Crystal record: HfZrIn (Ima2)

This crystal was built from HfZrAl (Ima2; itself made from Zr2Al by substitution) by replacing Al by In.

LDA: plane-wave DFT (GPAW), gave the structure
PET-OMAD-S: machine-learned potential, relaxed for itself

Computing times, on virtual CPUs of a shared server
Method | k-points | One run
LDA (GPAW) | 9×9×9 | 2.7 min on 4 CPUs
PET-OMAD-S | n/a | under 1 s on 1 CPU
One run is the wall time to compute the 6-atom cell from scratch, at fixed geometry with those k-points, plus any analysis of its bands, orbitals and charges, which differs between methods.

The density of states is a broadened average over interpolated bands, and can be 20% or more from the value at the Fermi level itself.

data_HfZrIn
_symmetry_space_group_name_H-M 'Ima2'
_symmetry_Int_Tables_number 46
_cell_length_a 5.495
_cell_length_b 6.803
_cell_length_c 6.809
_cell_angle_alpha 90
_cell_angle_beta 90
_cell_angle_gamma 90
loop_
_atom_site_label
_atom_site_fract_x
_atom_site_fract_y
_atom_site_fract_z
In1 0 0 0.7495
Zr1 0.25 0.1487 0.3979
Hf1 0.75 0.1462 0.1026

Formation energy (eV/atom): LDA gives −0.168, PET-OMAD-S gives −0.158
Volume per atom (Å³): LDA gives 21.21, PET-OMAD-S gives 22.06
Bulk modulus (GPa): PET-OMAD-S gives 103
Density of states at E_F (states/eV per atom): LDA gives 0.90

It has no band gap in LDA, and the states at the Fermi level are mainly Hf d and Zr d.

At 0 K, PET-OMAD-S finds no imaginary vibration in a supercell of 48 atoms.